Trigonal NaLi2AgCl4 from first principles

This crystal was built from Li3AgF4 (R-3m; itself made from LiF by substitution) by replacing F by Cl, then replacing 33.3% of the Li by Na in an ordered pattern.

We optimised the atoms and lattice with plane-wave PBEsol in GPAW, keeping the symmetry. We then ran all-electron PBE (FLEUR) on the result. For comparison we relaxed it with the machine-learned potential PET-OMat-S.

Computing times, on virtual CPUs of a shared server
Method | k-points | One run
PBEsol (GPAW) | 9×9×9 | 6.7 min on 8 CPUs
PBE (FLEUR) | 9×9×9 | not given
PET-OMat-S | n/a | under 1 s on 1 CPU
One run is the wall time to compute the 8-atom cell from scratch, at fixed geometry with those k-points, plus any analysis of its bands, orbitals and charges, which differs between methods.

Band gap (eV): PBE gives 3.18
Volume per atom (Å³): PBEsol gives 18.76, PET-OMat-S gives 19.90
Bulk modulus (GPa): PET-OMat-S gives 30

At 0 K, PET-OMat-S finds no imaginary vibration at the zone centre.

The crystal is trigonal (R3m). Its primitive cell in fractional coordinates:
a, b, c = 12.544, 12.544, 12.544 Å; α, β, γ = 17.17°, 17.17°, 17.17°
Na 0.7528 0.7528 0.7528
Li 0.2472 0.2472 0.2472
Li 0.5034 0.5034 0.5034
Cl 0.374 0.374 0.374
Cl 0.6186 0.6186 0.6186
Cl 0.8754 0.8754 0.8754
Cl 0.132 0.132 0.132
Ag 0.9965 0.9965 0.9965

Na has 6 Cl at 2.74 to 2.75 Å; Li has 6 Cl at 2.58 to 2.59 Å; Ag has 6 Cl at 2.71 to 2.72 Å.